Relaxed structures: Ba2Ag4Sn3P

Shear strain was applied to Ba2Ag4Sn3P between [110] and [001]. The strain is the decrease of the right angle between them, in hundredths of a radian. Indices refer to the conventional cell of the ordered crystal (P-4m2). Only the atoms relaxed in the strained cells.

Ba2Ag4Sn3P (P-4m2), +1.5% shear strain between [110] and [001], relaxed in r2SCAN (VASP):
{"group": "C2", "cell": {"a": 6.816, "b": 6.815, "c": 11.093, "beta": 90.86}, "sites": [["Ag", "2a", 0, 0.0083, 0], ["Ag", "2a", 0, 0.4933, 0], ["Ag", "4c", 0.2484, 0.2483, 0.6194], ["Ba", "4c", 0.25, 0.2511, 0.2574], ["P", "2b", 0, 0.9963, 0.5], ["Sn", "2b", 0, 0.5018, 0.5], ["Sn", "4c", 0.2459, 0.7508, 0.129]]}

Ba2Ag4Sn3P (P-4m2), +1.5% shear strain between [110] and [001], relaxed in PBEsol (VASP):
{"group": "C2", "cell": {"a": 6.721, "b": 6.721, "c": 10.944, "beta": 90.86}, "sites": [["Ag", "2a", 0, 0.0118, 0], ["Ag", "2a", 0, 0.4895, 0], ["Ag", "4c", 0.25, 0.7486, 0.3809], ["Ba", "4c", 0.249, 0.2508, 0.2574], ["P", "2b", 0, 0.9978, 0.5], ["Sn", "2b", 0, 0.5008, 0.5], ["Sn", "4c", 0.2427, 0.7506, 0.1299]]}

Ba2Ag4Sn3P (P-4m2), +3% shear strain between [110] and [001], relaxed in r2SCAN (VASP):
{"group": "C2", "cell": {"a": 6.816, "b": 6.815, "c": 11.094, "beta": 91.72}, "sites": [["Ag", "2a", 0, 0.0154, 0], ["Ag", "2a", 0, 0.4877, 0], ["Ag", "4c", 0.2466, 0.2466, 0.6195], ["Ba", "4c", 0.2498, 0.7522, 0.7427], ["P", "2b", 0, 0.9922, 0.5], ["Sn", "2b", 0, 0.504, 0.5], ["Sn", "4c", 0.2426, 0.7515, 0.1288]]}

Ba2Ag4Sn3P (P-4m2), +3% shear strain between [110] and [001], relaxed in PBEsol (VASP):
{"group": "C2", "cell": {"a": 6.722, "b": 6.721, "c": 10.945, "beta": 91.72}, "sites": [["Ag", "2a", 0, 0.018, 0], ["Ag", "2a", 0, 0.4848, 0], ["Ag", "4c", 0.2495, 0.2471, 0.6192], ["Ba", "4c", 0.2491, 0.2518, 0.2575], ["P", "2b", 0, 0.9951, 0.5], ["Sn", "2b", 0, 0.5018, 0.5], ["Sn", "4c", 0.24, 0.7514, 0.1296]]}

Ba2Ag4Sn3P (P-4m2), +4.5% shear strain between [110] and [001], relaxed in r2SCAN (VASP):
{"group": "C2", "cell": {"a": 6.817, "b": 6.815, "c": 11.096, "beta": 92.58}, "sites": [["Ag", "2a", 0, 0.0206, 0], ["Ag", "2a", 0, 0.4841, 0], ["Ag", "4c", 0.2449, 0.245, 0.6197], ["Ba", "4c", 0.2492, 0.7534, 0.7428], ["P", "2b", 0, 0.9881, 0.5], ["Sn", "2b", 0, 0.5059, 0.5], ["Sn", "4c", 0.2409, 0.7523, 0.1286]]}

Ba2Ag4Sn3P (P-4m2), +4.5% shear strain between [110] and [001], relaxed in PBEsol (VASP):
{"group": "C2", "cell": {"a": 6.723, "b": 6.721, "c": 10.947, "beta": 92.58}, "sites": [["Ag", "2a", 0, 0.0226, 0], ["Ag", "2a", 0, 0.4818, 0], ["Ag", "4c", 0.2486, 0.2453, 0.6194], ["Ba", "4c", 0.2495, 0.2528, 0.2576], ["P", "2b", 0, 0.992, 0.5], ["Sn", "2b", 0, 0.503, 0.5], ["Sn", "4c", 0.2386, 0.7522, 0.1294]]}
